Ga3AlB2P6 (P-6m2)

This crystal was built from Ga3AlB2N6 (P-6m2; itself made from BN by substitution) by replacing N by P.

VASP relaxed the cell in PBE+D3(BJ), with PBE PAW potentials (B, Al, P, Ga_d), a 520 eV cutoff, Gaussian smearing of 0.1 eV.

Computing times, on virtual CPUs of a shared server
Method | k-points | One run
PBE+D3(BJ) (VASP) | 10×10×1 | not given
r2SCAN+D3(BJ) (GPAW) | 10×10×1 | 6.6 min on 4 CPUs
HSE06 (VASP) | 5×5×1 | not given
One run is the wall time to compute the 12-atom cell from scratch, at fixed geometry with those k-points, plus any analysis of its bands, orbitals and charges, which differs between methods.

The cell's proportions changed by 38% as it relaxed. A machine-learned potential finds that this structure, once disturbed, distorts and gains at least 405 meV per atom. The density of states is a broadened average over interpolated bands, and can be 20% or more from the value at the Fermi level itself. The formation energy's elemental references include orthorhombic P.

Formation energy (eV/atom): PBE+D3(BJ) gives 0.321
Volume per atom (Å³): PBE+D3(BJ) gives 17.75
Density of states within 0.4 eV of E_F (states/eV per atom): PBE+D3(BJ) gives 0.33

It has no band gap in PBE+D3(BJ), and the states at the Fermi level are mainly P p.

In PBE+D3(BJ) it is unstable against its elements.

Hexagonal, P-6m2 (No. 187), with a = 3.680 Å, c = 18.164 Å
B 2g (0, 0, 0.1788)
P 2i (2/3, 1/3, 0.3545), 2h (1/3, 2/3, 0.1578), 1e (2/3, 1/3, 0), 1d (1/3, 2/3, 1/2)
Al 1a (0, 0, 0)
Ga 2g (0, 0, 0.3014), 1b (0, 0, 1/2)